Relaxed structures: Ir2In3

Superlattices of Ir2In3 and Ir2Pb3 were built with (11-20) interfaces. Each has n planes of In and then n of Pb, and n was varied. Each stands free: its atoms and lattice relaxed, so the two kinds of layer share one in-plane lattice. The two pure crystals are given unstrained, in the same structure.

Ir2In3 (P-3m1), relaxed in PBEsol (our DFT code):
{"group": "P-3m1", "cell": {"a": 4.49, "c": 5.49}, "sites": [["In", "1a", 0, 0, 0], ["In", "2d", "1/3", "2/3", 0.6424], ["Ir", "2d", "1/3", "2/3", 0.1477]]}

Ir2In3 (P-3m1), relaxed in HSE06 (our DFT code):
{"group": "P-3m1", "cell": {"a": 4.503, "c": 5.504}, "sites": [["In", "1a", 0, 0, 0], ["In", "2d", "1/3", "2/3", 0.6433], ["Ir", "2d", "1/3", "2/3", 0.1481]]}

Ir2In3 (P-3m1), relaxed in optB88-vdW (CP2K):
{"group": "P-3m1", "cell": {"a": 4.571, "c": 5.596}, "sites": [["In", "1a", 0, 0, 0], ["In", "2d", "1/3", "2/3", 0.6428], ["Ir", "2d", "1/3", "2/3", 0.15]]}

Ir4In3Pb3 (P2/m), 1 + 1 superlattice, relaxed in PBEsol (our DFT code):
{"group": "P2/m", "cell": {"a": 5.527, "b": 4.599, "c": 8.03, "beta": 90.02}, "sites": [["In", "1f", 0, 0.5, 0.5], ["In", "2n", 0.3495, 0.5, 0.1631], ["Ir", "2m", 0.1486, 0, 0.3363], ["Ir", "2n", 0.1538, 0.5, 0.8311], ["Pb", "1a", 0, 0, 0], ["Pb", "2m", 0.3559, 0, 0.6691]]}

Ir4In3Pb3 (P2/m), 1 + 1 superlattice, relaxed in HSE06 (our DFT code):
{"group": "P2/m", "cell": {"a": 5.506, "b": 4.617, "c": 8.056, "beta": 90.05}, "sites": [["In", "1f", 0, 0.5, 0.5], ["In", "2n", 0.3511, 0.5, 0.1636], ["Ir", "2m", 0.1481, 0, 0.3353], ["Ir", "2n", 0.1518, 0.5, 0.8324], ["Pb", "1a", 0, 0, 0], ["Pb", "2m", 0.3551, 0, 0.669]]}

Ir4In3Pb3 (P2/m), 1 + 1 superlattice, relaxed in optB88-vdW (CP2K):
{"group": "P2/m", "cell": {"a": 5.644, "b": 4.704, "c": 8.249, "beta": 90.24}, "sites": [["In", "1f", 0, 0.5, 0.5], ["In", "2n", 0.3444, 0.5, 0.8386], ["Ir", "2m", 0.1439, 0, 0.6611], ["Ir", "2n", 0.1592, 0.5, 0.1718], ["Pb", "1a", 0, 0, 0], ["Pb", "2m", 0.3617, 0, 0.3295]]}

Ir4In3Pb3 (P2/c), 2 + 2 superlattice, relaxed in PBEsol (our DFT code):
{"group": "P2/c", "cell": {"a": 5.56, "b": 9.202, "c": 7.988, "beta": 90.2}, "sites": [["In", "2e", 0, 0.1231, 0.75], ["In", "4g", 0.3523, 0.1147, 0.4104], ["Ir", "4g", 0.1503, 0.1191, 0.0825], ["Ir", "4g", 0.1533, 0.3695, 0.5856], ["Pb", "2e", 0, 0.3722, 0.25], ["Pb", "4g", 0.3535, 0.3656, 0.9212]]}

Ir4In3Pb3 (P2/c), 2 + 2 superlattice, relaxed in HSE06 (our DFT code):
{"group": "P2/c", "cell": {"a": 5.496, "b": 9.318, "c": 8.015, "beta": 90.3}, "sites": [["In", "2e", 0, 0.1239, 0.75], ["In", "4g", 0.3506, 0.1115, 0.4096], ["Ir", "4g", 0.1433, 0.373, 0.5847], ["Ir", "4g", 0.1505, 0.1197, 0.0834], ["Pb", "2e", 0, 0.3702, 0.25], ["Pb", "4g", 0.3587, 0.3622, 0.9225]]}

Ir2Pb3 (P-3m1), relaxed in PBEsol (our DFT code):
{"group": "P-3m1", "cell": {"a": 4.641, "c": 5.862}, "sites": [["Ir", "2d", "1/3", "2/3", 0.1661], ["Pb", "1a", 0, 0, 0], ["Pb", "2d", "1/3", "2/3", 0.6557]]}

Ir2Pb3 (P-3m1), relaxed in HSE06 (our DFT code) (doubtful: it relaxed to a cell whose proportions differ from the given one's by over 8%):
{"group": "P-3m1", "cell": {"a": 4.695, "c": 5.724}, "sites": [["Ir", "2d", "1/3", "2/3", 0.1653], ["Pb", "1a", 0, 0, 0], ["Pb", "2d", "1/3", "2/3", 0.656]]}

Ir2Pb3 (P-3m1), relaxed in optB88-vdW (CP2K):
{"group": "P-3m1", "cell": {"a": 4.659, "c": 6.351}, "sites": [["Ir", "2d", "1/3", "2/3", 0.1743], ["Pb", "1a", 0, 0, 0], ["Pb", "2d", "1/3", "2/3", 0.6539]]}
